Relaxed structures: Al4P3Sb

In Al4P3Sb, one Al atom in 16 (site 4 of 4) was replaced by Fe, Zn or Ge. All runs used one cell of 32 atoms, in which the atoms and the lattice relaxed.

Fe substituting for Al (site 4 of 4) in Al4P3Sb (R3m), 1 in 16, spin-polarized, relaxed in PBEsol:
{"group": "R3m", "cell": {"a": 7.892, "c": 39.434}, "sites": [["Al", "3a", 0, 0, 0.0033], ["Al", "3a", 0, 0, 0.2583], ["Al", "3a", 0, 0, 0.4924], ["Al", "9b", 0.0031, 0.5015, 0.492], ["Al", "9b", 0.1667, 0.3333, 0.3373], ["Al", "9b", 0.167, 0.334, 0.5914], ["Al", "9b", 0.1689, 0.3379, 0.0804], ["Fe", "3a", 0, 0, 0.7481], ["P", "3a", 0, 0, 0.0631], ["P", "3a", 0, 0, 0.3176], ["P", "3a", 0, 0, 0.8066], ["P", "9b", 0.0002, 0.5001, 0.8078], ["P", "9b", 0.0003, 0.5002, 0.3175], ["P", "9b", 0.1711, 0.3421, 0.3968], ["Sb", "3a", 0, 0, 0.5604], ["Sb", "9b", 0.1669, 0.3339, 0.8935]]}

Zn substituting for Al (site 4 of 4) in Al4P3Sb (R3m), 1 in 16, relaxed in PBEsol:
{"group": "R3m", "cell": {"a": 7.894, "c": 39.564}, "sites": [["Al", "3a", 0, 0, 0.5078], ["Al", "3a", 0, 0, 0.7417], ["Al", "3a", 0, 0, 0.9965], ["Al", "9b", 0.0006, 0.5003, 0.7416], ["Al", "9b", 0.0053, 0.5026, 0.253], ["Al", "9b", 0.1674, 0.3348, 0.3294], ["Al", "9b", 0.1684, 0.3368, 0.8412], ["P", "3a", 0, 0, 0.1922], ["P", "3a", 0, 0, 0.6828], ["P", "3a", 0, 0, 0.9369], ["P", "9b", 0.0027, 0.5013, 0.937], ["P", "9b", 0.1669, 0.3339, 0.5255], ["P", "9b", 0.1669, 0.3339, 0.0158], ["Sb", "3a", 0, 0, 0.4397], ["Sb", "9b", 0.0005, 0.5003, 0.4398], ["Zn", "3a", 0, 0, 0.2524]]}

Ge substituting for Al (site 4 of 4) in Al4P3Sb (R3m), 1 in 16, relaxed in PBEsol:
{"group": "R3m", "cell": {"a": 7.984, "c": 38.99}, "sites": [["Al", "3a", 0, 0, 0.0025], ["Al", "3a", 0, 0, 0.2555], ["Al", "3a", 0, 0, 0.4942], ["Al", "9b", 0, 0.5, 0.4934], ["Al", "9b", 0.0007, 0.5004, 0.7486], ["Al", "9b", 0.0013, 0.5007, 0.0019], ["Al", "9b", 0.1668, 0.3335, 0.59], ["Ge", "3a", 0, 0, 0.746], ["P", "3a", 0, 0, 0.0633], ["P", "3a", 0, 0, 0.3163], ["P", "3a", 0, 0, 0.8075], ["P", "9b", 0.0084, 0.5042, 0.0629], ["P", "9b", 0.1667, 0.3335, 0.6507], ["P", "9b", 0.1669, 0.3338, 0.1424], ["Sb", "3a", 0, 0, 0.5618], ["Sb", "9b", 0.0022, 0.5011, 0.5611]]}
